Relaxed structures: Zn4S3Te

In Zn4S3Te, every Zn atom was replaced by Mg or Cd. Each began in the structure of Zn4S3Te, and the atoms and the lattice relaxed within its symmetry.

Zn4S3Te (P3m1), relaxed in PBEsol+D3 (SIESTA):
{"group": "P3m1", "cell": {"a": 3.871, "c": 12.703}, "sites": [["S", "1a", 0, 0, 0.6885], ["S", "1b", "1/3", "2/3", 0.4537], ["S", "1c", "2/3", "1/3", 0.9241], ["Te", "1a", 0, 0, 0.1825], ["Zn", "1a", 0, 0, 0.507], ["Zn", "1a", 0, 0, 0.9776], ["Zn", "1b", "1/3", "2/3", 0.2745], ["Zn", "1c", "2/3", "1/3", 0.742]]}

Mg4S3Te (P3m1), relaxed in PBEsol (VASP):
{"group": "P3m1", "cell": {"a": 4.139, "c": 13.424}, "sites": [["Mg", "1a", 0, 0, 0.5068], ["Mg", "1a", 0, 0, 0.9746], ["Mg", "1b", "1/3", "2/3", 0.2737], ["Mg", "1c", "2/3", "1/3", 0.7427], ["S", "1a", 0, 0, 0.6897], ["S", "1b", "1/3", "2/3", 0.4558], ["S", "1c", "2/3", "1/3", 0.9245], ["Te", "1a", 0, 0, 0.1822]]}

Mg4S3Te (P3m1), relaxed in r2SCAN (VASP):
{"group": "P3m1", "cell": {"a": 4.144, "c": 13.47}, "sites": [["Mg", "1a", 0, 0, 0.5069], ["Mg", "1a", 0, 0, 0.9755], ["Mg", "1b", "1/3", "2/3", 0.2735], ["Mg", "1c", "2/3", "1/3", 0.7429], ["S", "1a", 0, 0, 0.6892], ["S", "1b", "1/3", "2/3", 0.455], ["S", "1c", "2/3", "1/3", 0.9243], ["Te", "1a", 0, 0, 0.1828]]}

Mg4S3Te (P3m1), relaxed in PBEsol+D3 (SIESTA):
{"group": "P3m1", "cell": {"a": 4.141, "c": 13.353}, "sites": [["Mg", "1a", 0, 0, 0.5056], ["Mg", "1a", 0, 0, 0.9753], ["Mg", "1b", "1/3", "2/3", 0.2732], ["Mg", "1c", "2/3", "1/3", 0.7422], ["S", "1a", 0, 0, 0.6897], ["S", "1b", "1/3", "2/3", 0.4561], ["S", "1c", "2/3", "1/3", 0.9252], ["Te", "1a", 0, 0, 0.1828]]}

Cd4S3Te (P3m1), relaxed in PBEsol+D3 (SIESTA):
{"group": "P3m1", "cell": {"a": 4.174, "c": 13.713}, "sites": [["Cd", "1a", 0, 0, 0.5067], ["Cd", "1a", 0, 0, 0.9786], ["Cd", "1b", "1/3", "2/3", 0.2731], ["Cd", "1c", "2/3", "1/3", 0.7425], ["S", "1a", 0, 0, 0.6893], ["S", "1b", "1/3", "2/3", 0.4533], ["S", "1c", "2/3", "1/3", 0.9251], ["Te", "1a", 0, 0, 0.1815]]}
